Relaxed structures: GaB5As6

In GaB5As6, one B atom in 10 (site 3 of 3) was replaced by Zn or Pb. All runs used one cell of 24 atoms, in which the atoms and the lattice relaxed.

Zn substituting for B (site 3 of 3) in GaB5As6 (Pmm2), 1 in 10, relaxed in r2SCAN (VASP):
{"group": "Amm2", "cell": {"a": 10.653, "b": 6.957, "c": 10.111}, "sites": [["As", "2a", 0, 0, 0.0947], ["As", "2a", 0, 0, 0.5939], ["As", "4c", 0.319, 0, 0.1361], ["As", "4c", 0.3374, 0, 0.6284], ["As", "4e", 0.5, 0.2325, 0.3624], ["As", "8f", 0.1876, 0.2468, 0.8841], ["B", "2b", 0.5, 0, 0.4986], ["B", "4c", 0.1728, 0, 0.0028], ["B", "4c", 0.179, 0, 0.4995], ["B", "8f", 0.3366, 0.247, 0.2513], ["Ga", "4d", 0, 0.25, 0.2542], ["Zn", "2b", 0.5, 0, 0.0046]]}

Zn substituting for B (site 3 of 3) in GaB5As6 (Pmm2), 1 in 10, relaxed in PBEsol (VASP):
{"group": "Amm2", "cell": {"a": 10.633, "b": 6.918, "c": 10.101}, "sites": [["As", "2a", 0, 0, 0.0935], ["As", "2a", 0, 0, 0.5924], ["As", "4c", 0.3187, 0, 0.1365], ["As", "4c", 0.3377, 0, 0.6285], ["As", "4e", 0.5, 0.2323, 0.3622], ["As", "8f", 0.1885, 0.2466, 0.8843], ["B", "2b", 0.5, 0, 0.4989], ["B", "4c", 0.173, 0, 0.0027], ["B", "4c", 0.1794, 0, 0.4995], ["B", "8f", 0.3368, 0.2476, 0.251], ["Ga", "4d", 0, 0.2499, 0.255], ["Zn", "2b", 0.5, 0, 0.0051]]}

Pb substituting for B (site 3 of 3) in GaB5As6 (Pmm2), 1 in 10, relaxed in r2SCAN (VASP):
{"group": "Amm2", "cell": {"a": 10.811, "b": 7.102, "c": 10.144}, "sites": [["As", "2a", 0, 0, 0.0973], ["As", "2a", 0, 0, 0.5955], ["As", "4c", 0.2942, 0, 0.1492], ["As", "4c", 0.336, 0, 0.6264], ["As", "4e", 0.5, 0.2147, 0.3508], ["As", "8f", 0.1848, 0.2452, 0.8854], ["B", "2b", 0.5, 0, 0.4952], ["B", "4c", 0.1673, 0, 0.0012], ["B", "4c", 0.1774, 0, 0.4986], ["B", "8f", 0.3315, 0.2498, 0.2515], ["Ga", "4d", 0, 0.2493, 0.7504], ["Pb", "2b", 0.5, 0, 0.0111]]}

Pb substituting for B (site 3 of 3) in GaB5As6 (Pmm2), 1 in 10, relaxed in PBEsol (VASP):
{"group": "Amm2", "cell": {"a": 10.787, "b": 7.077, "c": 10.098}, "sites": [["As", "2a", 0, 0, 0.0965], ["As", "2a", 0, 0, 0.5939], ["As", "4c", 0.2938, 0, 0.15], ["As", "4c", 0.3364, 0, 0.6263], ["As", "4e", 0.5, 0.2138, 0.3507], ["As", "8f", 0.1856, 0.2453, 0.8856], ["B", "2b", 0.5, 0, 0.4964], ["B", "4c", 0.1675, 0, 0.0007], ["B", "4c", 0.1779, 0, 0.4986], ["B", "8f", 0.332, 0.2492, 0.7512], ["Ga", "4d", 0, 0.2491, 0.7508], ["Pb", "2b", 0.5, 0, 0.0118]]}
